Computed properties of Ca6As2ICl2Br3 (Pmm2)

This crystal was modelled from Ca6As2Cl3Br3 (P-4m2; itself made from Ca3AsCl3 by substitution) by rearranging the Cl and Br atoms into a pattern of space group Pmmm, then rearranging the Cl and Br atoms into a pattern of space group P-4m2, then replacing 33.3% of the Cl by I in an ordered pattern.

The geometry is from PBEsol (Quantum ESPRESSO, 40 Ry cutoff) under symmetry constraints. Values from the machine-learned potential SevenNet-l3i5 follow a separate relaxation.

Computing times, on virtual CPUs of a shared server
Method | k-points | One run
PBEsol (Quantum ESPRESSO) | 4×4×2 | 5.2 min on 8 CPUs
SevenNet-l3i5 | n/a | under 1 s on 1 CPU
One run is the wall time to compute the 14-atom cell from scratch, at fixed geometry with those k-points, plus any analysis of its bands, orbitals and charges, which differs between methods.

Spin-orbit coupling is left out of the properties listed below, though the crystal holds I. The formation energy's elemental references include the Br2 molecule and the I2 molecule.

Band gap (eV): PBEsol gives 1.42
Formation energy (eV/atom): PBEsol gives −1.893, SevenNet-l3i5 gives −1.835
Volume per atom (Å³): PBEsol gives 28.68, SevenNet-l3i5 gives 30.26

In PBEsol the gap is direct; the valence edge is mainly As p; the conduction edge is mainly Ca d.

At 0 K, SevenNet-l3i5 finds a vibration that is very soft or unstable. Its PBEsol energy of mixing from Ca6As2Cl3Br3 and Ca6As2I3Br3 in the P-4m2 structure is +6 meV/atom.

The crystal is orthorhombic (Pmm2). Its primitive cell in fractional coordinates:
a, b, c = 5.75, 5.919, 11.798 Å; α, β, γ = 90°, 90°, 90°
I 0 0.5 0.2492
Cl 0.5 0.5 0.991
Cl 0.5 0 0.7496
Ca 0 0 0.2493
Ca 0.5 0 0.9918
Ca 0 0.5 0.9905
Ca 0 0 0.7494
Ca 0.5 0 0.5069
Ca 0 0.5 0.5082
As 0 0 0.9967
As 0 0 0.502
Br 0.5 0 0.2492
Br 0 0.5 0.7496
Br 0.5 0.5 0.5079